Computed properties of ZnPTe3 (C2/m)

ZnPTe3 was built from CdPTe3 (C2/m; itself made from ZnPS3 by substitution) by replacing Cd by Zn.

The geometry is from PBE+D3(BJ) (GPAW, 550 eV cutoff) under symmetry constraints. Single-point runs followed with the hybrid HSE06@PBE (GPAW).

Computing times, on virtual CPUs of a shared server
Method | k-points | One run
PBE+D3(BJ) (GPAW) | 6×6×5 | 2.2 min on 6 CPUs
HSE06@PBE (GPAW) | 3×3×3 | 2.5 min on 4 CPUs
One run is the wall time to compute the 10-atom cell from scratch, at fixed geometry with those k-points, plus any analysis of its bands, orbitals and charges, which differs between methods.

Spin-orbit coupling is left out of the properties listed below, though the crystal holds Te. The formation energy's elemental references include orthorhombic P.

Property | Method and value
Band gap (eV) | PBE+D3(BJ) gives 0.17, HSE06@PBE gives 0.74
Formation energy (eV/atom) | PBE+D3(BJ) gives −0.011
Volume per atom (Å³) | PBE+D3(BJ) gives 27.46

The crystal is monoclinic (C2/m). Its primitive cell in extended XYZ format, in Å:
10
Lattice="3.3711 -5.8433 0.003 3.3711 5.8433 0.003 -2.1918 0 6.9689" pbc="T T T"
P 4.546 0 5.848
P 0.004 0 1.127
Zn 3.371 -1.943 0.003
Zn 3.371 1.943 0.003
Te 3.365 2.047 5.18
Te 1.185 2.047 1.795
Te 4.388 0 1.811
Te 0.162 0 5.164
Te 1.185 -2.047 1.795
Te 3.365 -2.047 5.18

Zn has 6 Te at 2.83 to 2.84 Å.